Relaxed structures: Y5SnS4

In Y5SnS4, one S atom in 12 was replaced by C, Se or Br. All runs used one cell of 30 atoms, in which the atoms and the lattice relaxed.

Y5SnS4 (I4/m), relaxed in HSE06:
{"group": "I4/m", "cell": {"a": 8.956, "c": 5.686}, "sites": [["S", "8h", 0.1035, 0.6985, 0], ["Sn", "2b", 0, 0, 0.5], ["Y", "2a", 0, 0, 0], ["Y", "8h", 0.104, 0.6896, 0.5]]}

C substituting for S in Y5SnS4 (I4/m), 1 in 12, relaxed in r2SCAN:
30
Lattice="-0.0174 8.9461 0 8.9497 -0.0174 0 -4.4836 4.4817 -8.5482" pbc="T T T"
Y 1.696 5.388 -5.987
Y -1.699 3.55 -5.75
Sn 4.483 4.461 -5.693
S -0.925 6.248 -5.684
Y 5.393 7.231 -5.734
S 2.693 8.013 -5.686
Y -0.022 8.938 -5.71
S -2.72 9.876 -5.672
Y 3.526 10.648 -5.745
S 0.903 11.642 -5.679
S 3.558 1.766 -2.864
S 7.177 3.531 -2.862
S 1.763 5.394 -2.877
S 5.387 7.161 -2.869
Sn -0.001 8.943 -2.855
Y 0.927 2.767 -2.814
Y 4.462 4.456 -2.839
Y -0.94 6.184 -2.803
Y 2.768 8.014 -2.798
Y 6.162 9.852 -2.562
Y 8.698 0.063 0
C 6.224 0.885 0
Y 3.782 1.652 0
S 0.93 2.707 0
Y 7.129 3.27 0
Sn 4.485 4.553 0
Y 1.688 5.411 0
S 7.998 6.187 0
Y 5.453 7.431 0
S 2.655 8.045 0

C substituting for S in Y5SnS4 (I4/m), 1 in 12, relaxed in PBEsol:
30
Lattice="-0.0191 8.829 0 8.8247 -0.0191 0 -4.4219 4.4241 -8.4298" pbc="T T T"
Y 1.657 5.321 -5.88
Y -1.656 3.502 -5.661
Y 3.477 10.482 -5.657
Sn 4.421 4.399 -5.615
S -0.921 6.175 -5.609
Y 5.319 7.157 -5.648
S 2.643 7.895 -5.608
Y -0.023 8.823 -5.629
S -2.672 9.758 -5.583
S 0.9 11.482 -5.607
S 3.501 1.751 -2.82
Y 0.916 2.752 -2.782
S 7.065 3.471 -2.821
Y 4.399 4.399 -2.801
S 1.75 5.334 -2.847
Y -0.926 6.077 -2.773
S 5.322 7.058 -2.823
Y 2.747 7.907 -2.769
Sn -0.001 8.823 -2.815
Y 6.06 9.726 -2.55
Y 8.592 0.049 0
C 6.138 0.875 0
Y 3.703 1.632 0
S 0.931 2.652 0
Y 7.054 3.235 0
Sn 4.423 4.502 0
Y 1.636 5.34 0
S 7.865 6.106 0
Y 5.368 7.343 0
S 2.6 7.942 0

C substituting for S in Y5SnS4 (I4/m), 1 in 12, relaxed in HSE06:
30
Lattice="-0.0182 8.9167 0 8.92 -0.0182 0 -4.4691 4.4675 -8.5273" pbc="T T T"
Y 1.689 5.37 -5.975
Y -1.687 3.538 -5.736
Sn 4.47 4.444 -5.679
S -0.923 6.226 -5.67
Y 5.376 7.209 -5.721
S 2.685 7.985 -5.671
Y -0.023 8.906 -5.696
S -2.712 9.845 -5.656
Y 3.512 10.609 -5.733
S 0.9 11.604 -5.664
S 3.546 1.758 -2.857
S 7.154 3.517 -2.856
S 1.757 5.377 -2.871
S 5.369 7.136 -2.863
Y 0.925 2.76 -2.807
Y 4.446 4.438 -2.832
Y -0.939 6.16 -2.794
Y 2.763 7.987 -2.791
Sn 0.001 8.912 -2.848
Y 6.14 9.819 -2.553
Y 8.66 0.065 0
C 6.202 0.882 0
Y 3.772 1.647 0
S 0.924 2.7 0
Y 7.103 3.259 0
Sn 4.468 4.544 0
Y 1.675 5.394 0
S 7.969 6.165 0
Y 5.435 7.411 0
S 2.646 8.019 0

Se substituting for S in Y5SnS4 (I4/m), 1 in 12, relaxed in r2SCAN:
30
Lattice="0.0042 9.0133 0 9.0112 0.0042 0 -4.5035 4.5045 -8.5768" pbc="T T T"
Y -1.712 3.566 -5.704
Sn 4.506 4.513 -5.718
S -0.931 6.293 -5.722
Y 5.442 7.306 -5.708
S 2.72 8.088 -5.722
Y 0.007 9.012 -5.717
S -2.71 9.942 -5.743
Y 3.576 10.731 -5.703
S 0.937 11.732 -5.721
Y 1.715 5.446 -5.633
S 3.572 1.788 -2.855
Y 0.935 2.797 -2.869
S 7.223 3.583 -2.855
Y 4.51 4.507 -2.86
Y -0.932 6.222 -2.873
S 5.44 7.227 -2.855
Y 2.796 8.074 -2.872
Sn 0.003 9.017 -2.859
Y 6.222 9.955 -2.944
S 1.793 5.437 -2.834
Se 6.296 0.942 0
Y 3.495 1.722 0
S 0.914 2.724 0
Y 7.328 3.651 0
Sn 4.501 4.476 0
Y 1.719 5.444 0
S 8.095 6.322 0
Y 5.433 7.239 0
S 2.74 8.07 0
Y 0.064 8.987 0

Se substituting for S in Y5SnS4 (I4/m), 1 in 12, relaxed in PBEsol:
30
Lattice="0.0063 8.8883 0 8.8906 0.0063 0 -4.4421 4.441 -8.4634" pbc="T T T"
S -2.658 9.815 -5.668
Y -1.665 3.519 -5.63
Sn 4.446 4.452 -5.643
Y 1.668 5.369 -5.559
S -0.93 6.217 -5.644
Y 5.367 7.23 -5.639
S 2.671 7.963 -5.646
Y 0.009 8.886 -5.642
Y 3.533 10.56 -5.636
S 0.939 11.557 -5.644
Y 6.116 9.816 -2.905
S 3.512 1.776 -2.819
Y 0.918 2.782 -2.825
S 7.113 3.522 -2.817
Y 4.451 4.445 -2.822
S 1.784 5.374 -2.795
Y -0.915 6.112 -2.828
S 5.381 7.116 -2.82
Y 2.783 7.966 -2.833
Sn 0.003 8.893 -2.821
Se 6.226 0.945 0
Y 3.45 1.671 0
S 0.913 2.673 0
Y 7.256 3.612 0
Sn 4.441 4.411 0
Y 1.673 5.363 0
S 7.979 6.256 0
Y 5.361 7.161 0
S 2.696 7.941 0
Y 0.07 8.864 0

Se substituting for S in Y5SnS4 (I4/m), 1 in 12, relaxed in HSE06:
30
Lattice="0.0052 8.9792 0 8.9789 0.0052 0 -4.4869 4.487 -8.5542" pbc="T T T"
Y -1.702 3.555 -5.68
Sn 4.49 4.497 -5.704
S -0.93 6.271 -5.71
Y 5.42 7.286 -5.686
S 2.707 8.055 -5.711
Y 0.007 8.978 -5.701
S -2.696 9.906 -5.732
Y 3.569 10.685 -5.681
S 0.937 11.686 -5.711
Y 1.703 5.424 -5.611
Y 0.928 2.794 -2.869
Y 4.494 4.491 -2.854
Y -0.923 6.192 -2.873
Y 2.791 8.047 -2.874
Y 6.195 9.916 -2.944
S 3.556 1.784 -2.844
S 7.194 3.568 -2.843
S 1.791 5.419 -2.822
S 5.424 7.199 -2.844
Sn 0.003 8.984 -2.85
Se 6.274 0.941 0
Y 3.482 1.711 0
S 0.912 2.711 0
Y 7.308 3.641 0
Sn 4.486 4.457 0
Y 1.71 5.421 0
S 8.066 6.302 0
Y 5.414 7.214 0
S 2.731 8.036 0
Y 0.065 8.951 0

Br substituting for S in Y5SnS4 (I4/m), 1 in 12, relaxed in r2SCAN:
30
Lattice="0.0103 9.0195 0 9.0214 0.0104 0 -4.5055 4.5046 -8.5989" pbc="T T T"
S -0.933 6.296 -5.76
S 2.711 8.089 -5.759
S -2.695 9.951 -5.81
S 0.948 11.748 -5.759
Y -1.709 3.574 -5.681
Sn 4.491 4.532 -5.744
Y 5.438 7.328 -5.702
Y 0.013 9.007 -5.728
Y 3.592 10.737 -5.687
Y 1.703 5.458 -5.495
Y 6.219 9.972 -3.103
Y 0.922 2.813 -2.897
Y 4.519 4.502 -2.871
Y -0.924 6.222 -2.912
Y 2.807 8.089 -2.918
Sn -0.015 9.036 -2.855
S 3.572 1.792 -2.839
S 7.217 3.585 -2.839
S 1.811 5.446 -2.789
S 5.454 7.243 -2.84
Br 6.304 0.959 0
Y 3.361 1.741 0
S 0.877 2.716 0
Y 7.405 3.79 0
Sn 4.527 4.413 0
Y 1.739 5.441 0
S 8.13 6.382 0
Y 5.425 7.154 0
S 2.801 8.057 0
Y 0.204 8.925 0

Br substituting for S in Y5SnS4 (I4/m), 1 in 12, relaxed in PBEsol:
30
Lattice="0.0164 8.891 0 8.9064 0.0164 0 -4.445 4.4373 -8.4789" pbc="T T T"
Sn 4.434 4.469 -5.662
S -0.93 6.216 -5.67
S 2.674 7.965 -5.676
Y 0.019 8.88 -5.65
S -2.648 9.816 -5.721
S 0.952 11.571 -5.668
Y -1.665 3.522 -5.616
Y 5.376 7.243 -5.635
Y 3.547 10.568 -5.622
Y 1.662 5.379 -5.438
Y 6.123 9.833 -3.041
Y -0.914 6.114 -2.857
Y 2.796 7.976 -2.863
S 3.515 1.779 -2.809
Y 0.914 2.79 -2.843
S 7.119 3.527 -2.803
Y 4.464 4.443 -2.829
S 1.797 5.379 -2.758
S 5.397 7.133 -2.81
Sn -0.011 8.907 -2.816
Br 6.251 0.973 0
Y 3.341 1.681 0
S 0.888 2.668 0
Y 7.33 3.738 0
Sn 4.473 4.353 0
Y 1.702 5.363 0
S 8.024 6.311 0
Y 5.36 7.089 0
S 2.754 7.924 0
Y 0.202 8.81 0

Br substituting for S in Y5SnS4 (I4/m), 1 in 12, relaxed in HSE06:
30
Lattice="0.0134 8.9857 0 8.9914 0.0134 0 -4.489 4.4861 -8.5779" pbc="T T T"
S 2.703 8.059 -5.75
S -2.681 9.915 -5.801
Y -1.698 3.563 -5.66
Sn 4.476 4.518 -5.731
S -0.929 6.274 -5.75
Y 5.421 7.308 -5.679
Y 0.015 8.975 -5.713
Y 3.586 10.693 -5.666
S 0.95 11.704 -5.749
Y 1.695 5.437 -5.477
Y 6.197 9.936 -3.101
Y 0.919 2.809 -2.899
Y 4.504 4.489 -2.865
Y -0.916 6.194 -2.912
Y 2.804 8.063 -2.918
S 3.56 1.788 -2.828
S 7.192 3.573 -2.828
S 1.808 5.429 -2.777
S 5.439 7.218 -2.828
Sn -0.013 9.004 -2.847
Br 6.284 0.959 0
Y 3.348 1.73 0
S 0.876 2.702 0
Y 7.39 3.784 0
Sn 4.516 4.391 0
Y 1.732 5.419 0
S 8.104 6.364 0
Y 5.408 7.13 0
S 2.797 8.023 0
Y 0.21 8.884 0
